KTlHgSnTe4 (I222)

This crystal was built from Tl2HgSnTe4 (I-42m) by replacing 50% of the Tl by K in an ordered pattern.

We optimised the atoms and lattice with plane-wave r2SCAN in VASP, keeping the symmetry. We then ran G0W0@HSE06 (VASP) on the result. For comparison we relaxed it with PBEsol (VASP).

Computing times, on virtual CPUs of a shared Intel Xeon server
Method | k-points | One run
r2SCAN (VASP) | 5×5×5 | not given
PBEsol (VASP) | 5×5×5 | not given
SCAN (GPAW) | 5×5×5 | 8.2 min on 6 CPUs
r2SCAN0 (VASP) | 2×2×2 | not given
HSE06 (VASP) | 2×2×2 | not given
G0W0@HSE06 (VASP) | 3×3×3 | not given
One run is the wall time to compute the 8-atom cell from scratch, at fixed geometry with those k-points, plus any analysis of its bands, orbitals and charges, which differs between methods. Semilocal runs correct the energies, forces and stresses of r2SCAN0 (VASP) and HSE06 (VASP) for a coarse k-mesh, and a single run's time leaves them out.

The G0W0@HSE06 k-mesh misses a band edge, which was reached by a step of 0.32 eV along the r2SCAN bands. Spin-orbit coupling is left out of the properties listed below, though the crystal holds Hg, Te and Tl.

Band gap (eV): r2SCAN gives 1.05, G0W0@HSE06 gives 1.73, PBEsol gives 0.62
Formation energy (eV/atom): r2SCAN gives −0.502, PBEsol gives −0.382
Volume per atom (Å³): r2SCAN gives 34.38, PBEsol gives 31.90
Bulk modulus (GPa): r2SCAN gives 21, PBEsol gives 23
Harmonic-mean electron mass (m_e): r2SCAN gives 0.253, PBEsol gives 0.193
Harmonic-mean hole mass (m_e): r2SCAN gives 0.75, PBEsol gives 0.71

In r2SCAN the gap is indirect; the valence edge is mainly Te p; the conduction edge is mainly Te p and Sn s.

At 0 K, PBEsol finds a vibration that is very soft or unstable, though PBEsol in the program GPAW finds no imaginary vibration at the zone centre. Its r2SCAN energy of mixing from Tl2HgSnTe4 and K2HgSnTe4 in the I-42m structure is −4 meV/atom.

Orthorhombic, I222 (No. 23), with a = 7.360 Å, b = 8.593 Å, c = 8.698 Å
Sn 2b (1/2, 0, 0)
Te 8k (0.238, 0.322, 0.323)
Hg 2a (0, 0, 0)
K 2d (0, 1/2, 0)
Tl 2c (0, 0, 1/2)

Sn has 4 Te at 2.79 Å; Hg has 4 Te at 2.90 Å.